Crystal record: CoRh3Sn8 (P422)

CoRh3Sn8 was derived from FeSn2 (I4/mcm) by replacing 25% of the Fe by Co in an ordered pattern, then replacing Fe by Rh.

We optimised the atoms and lattice with plane-wave r2SCAN, keeping the symmetry. For comparison we relaxed it with the hybrid HSE06, PBEsol and the machine-learned potential MACE-MPA-0.

Computing times, on virtual CPUs of a shared AMD EPYC server
Method | k-points | One run
r2SCAN | 6×5×5 | 92 s on 1 CPU
PBEsol | 6×5×5 | 76 s on 1 CPU
r2SCAN (second run) | 6×5×5 | 71 s on 1 CPU
HSEsol | 6×5×5 | 84 s on 8 CPUs
HSE06 | 6×5×5 | 83 s on 8 CPUs
MACE-MPA-0 | n/a | under 1 s on 1 CPU
PBEsol+DMFT (w2dynamics) | 6×6×6 | not given
One run is the wall time to compute the 12-atom cell from scratch, at fixed geometry with those k-points, plus any analysis of its bands, orbitals and charges, which differs between methods. DMFT's k-points and times are for primitive cells, which can have fewer atoms, and one run covers its bands and all the iterations of its loop.

The properties listed below are for a state with no moment on Co. HSE06 tends to make a metal's bands too wide and its moments too large, so a GGA is often nearer to measurement. The density of states is a broadened average over interpolated bands, and can be 20% or more from the value at the Fermi level itself.

Formation energy (eV/atom): r2SCAN gives −0.236, HSE06 gives −0.339, PBEsol gives −0.375, MACE-MPA-0 gives −0.325
Volume per atom (Å³): r2SCAN gives 19.30, HSE06 gives 19.02, PBEsol gives 18.98, MACE-MPA-0 gives 19.75
Bulk modulus (GPa): PBEsol gives 124, MACE-MPA-0 gives 109
Density of states within 0.4 eV of E_F (states/eV per atom): r2SCAN gives 0.41, HSE06 gives 0.31, PBEsol gives 0.44
Highest phonon at Γ (cm⁻¹): r2SCAN gives 233, PBEsol gives 238, MACE-MPA-0 gives 184

It has no band gap in r2SCAN. It has none in HSEsol or HSE06 either. Dynamical mean-field theory (PBEsol+DMFT in w2dynamics; U = 7.3 eV and J = 0.88 eV on Co d; U = 4.5 eV and J = 0.67 eV on Rh d) describes the paramagnet at 600 K. Such results depend on U and J. The paramagnet is a Fermi liquid. It has a mass enhancement of 1.2 and no large unscreened d moment.

At 0 K, r2SCAN finds no imaginary vibration at the zone centre.

The crystal is tetragonal (P422). Its primitive cell in POSCAR format:
CoRh3Sn8
1.0
0 0 5.643
-6.4059 0 0
0 -6.4059 0
Co Rh Sn
1 3 8
Direct
0.75 0 0
0.25 0.5 0.5
0.25 0 0
0.75 0.5 0.5
0.9954 0.3342 0.8394
0.5046 0.8394 0.3342
0.5046 0.1606 0.6658
0.9954 0.6658 0.1606
0.5046 0.6658 0.8394
0.9954 0.1606 0.3342
0.9954 0.8394 0.6658
0.5046 0.3342 0.1606